Relaxed structures: Sb6Se4Te5

One point defect at a time was put into Sb6Se4Te5: Te-on-Se antisite (site 2 of 4); Sb-on-Te antisite (site 4 of 5); Se-on-Te antisite (site 5 of 5). The perfect cell has 30 atoms. Its lattice was held, and the atoms relaxed.

Sb6Se4Te5 (P1), relaxed in PBE+D3(BJ) (VASP):
30
Lattice="0 -8.3218 0 9.8671 -2.0804 0.1217 1.3332 2.0804 10.7149" pbc="T T T"
Se 9.799 -6.241 0.166
Se 9.799 -2.08 0.166
Se 3.549 -6.245 0.663
Se 3.549 -2.084 0.663
Sb 8.17 -8.322 1.534
Sb 8.17 -4.161 1.534
Sb 2.228 -8.323 2.032
Sb 2.228 -4.162 2.032
Se 6.835 -6.239 2.919
Se 6.835 -2.078 2.919
Te 0.52 -6.243 3.539
Te 0.52 -2.082 3.539
Te 4.184 -4.162 4.315
Te 4.184 -0.001 4.315
Sb 8.567 -6.24 5.105
Sb 8.567 -2.08 5.105
Sb 2.607 -6.242 5.783
Sb 2.607 -2.081 5.783
Te 6.984 -8.32 6.521
Te 6.984 -4.159 6.521
Se 0.891 -4.16 7.134
Se 0.891 0.001 7.134
Te 4.581 -6.245 8.029
Te 4.581 -2.084 8.029
Sb 9.086 -8.32 8.682
Sb 9.086 -4.159 8.682
Sb 2.932 -4.163 9.361
Sb 2.932 -0.002 9.361
Te 7.47 -6.238 10.073
Te 7.47 -2.077 10.073

A neutral Te-on-Se antisite (site 2 of 4) in Sb6Se4Te5 (P1), 30-atom cell, relaxed in PBE+D3(BJ) (VASP):
30
Lattice="0 -8.3218 0 9.8671 -2.0804 0.1217 1.3332 2.0804 10.7149" pbc="T T T"
Se 9.794 -6.241 0.157
Se 9.797 -2.079 0.158
Se 3.533 -6.243 0.663
Se 3.614 -2.087 0.729
Sb 8.163 -8.321 1.534
Sb 8.175 -4.161 1.528
Sb 2.229 -8.322 2.035
Sb 2.236 -4.162 2.033
Se 6.783 -2.078 2.85
Se 6.853 -6.239 2.921
Te 0.523 -6.247 3.542
Te 0.521 -2.078 3.548
Te 4.278 -4.167 4.217
Te 4.201 0.003 4.296
Sb 8.584 -6.241 5.111
Sb 8.498 -2.079 5.055
Sb 2.677 -6.19 5.737
Sb 2.677 -2.133 5.736
Te 6.969 -8.31 6.519
Te 6.968 -4.169 6.514
Se 0.893 -4.16 7.136
Te 10.752 -2.079 7.249
Te 4.592 -6.235 8.036
Te 4.591 -2.094 8.035
Sb 9.017 -8.269 8.732
Sb 9.019 -4.209 8.729
Sb 2.907 -4.162 9.357
Sb 3 -0.002 9.418
Te 7.454 -2.082 10.092
Te 7.373 -6.231 10.167

A neutral Sb-on-Te antisite (site 4 of 5) in Sb6Se4Te5 (P1), 30-atom cell, relaxed in PBE+D3(BJ) (VASP):
30
Lattice="0 -8.3218 0 9.8671 -2.0804 0.1217 1.3332 2.0804 10.7149" pbc="T T T"
Se 9.83 -6.247 0.153
Se 9.871 -2.071 0.193
Se 3.555 -6.25 0.655
Se 3.565 -2.068 0.655
Sb 8.198 -8.329 1.522
Sb 8.195 -4.164 1.541
Sb 2.189 -0.019 2.033
Sb 2.232 -4.144 2.053
Se 6.838 -6.239 2.902
Se 6.837 -2.083 2.915
Te 0.522 -6.228 3.546
Te 0.538 -2.088 3.536
Te 4.18 -4.157 4.326
Te 4.191 -0.006 4.343
Sb 8.482 -6.289 5.136
Sb 8.487 -2.039 5.123
Sb 2.622 -6.252 5.78
Sb 2.578 -2.077 5.806
Sb 6.868 -8.322 6.514
Te 6.989 -4.151 6.528
Se 0.889 -4.151 7.141
Se 0.908 -0.007 7.142
Te 4.629 -6.255 8
Te 4.613 -2.077 8.017
Sb 8.964 -8.318 8.611
Sb 9.14 -4.162 8.656
Sb 2.977 -4.167 9.387
Sb 2.973 0.008 9.357
Te 7.47 -6.224 10.066
Te 7.474 -2.09 10.075

A neutral Se-on-Te antisite (site 5 of 5) in Sb6Se4Te5 (P1), 30-atom cell, relaxed in PBE+D3(BJ) (VASP):
30
Lattice="0 -8.3218 0 9.8671 -2.0804 0.1217 1.3332 2.0804 10.7149" pbc="T T T"
Se 9.801 -6.233 0.166
Se 9.805 -2.086 0.157
Se 3.527 -6.251 0.672
Se 3.462 -2.077 0.738
Sb 8.164 -4.161 1.541
Sb 8.235 -8.322 1.579
Sb 2.157 -8.275 2.068
Sb 2.155 -4.209 2.071
Se 6.854 -6.251 2.927
Se 6.854 -2.067 2.928
Se 0.523 -6.241 3.527
Te 0.511 -2.082 3.552
Te 4.162 -4.172 4.301
Te 4.165 0.008 4.303
Sb 8.633 -6.287 5.079
Sb 8.631 -2.032 5.083
Sb 2.532 -6.245 5.719
Sb 2.622 -2.079 5.783
Te 6.992 -8.316 6.52
Te 7.079 -4.162 6.454
Se 0.889 -0.001 7.132
Se 10.753 -6.24 7.262
Te 4.534 -6.241 7.964
Te 4.6 -2.085 8.027
Sb 9.08 -8.322 8.686
Sb 9.101 -4.158 8.683
Sb 2.938 -4.163 9.35
Sb 2.937 -0.001 9.367
Te 7.515 -6.238 10.121
Te 7.461 -2.08 10.076
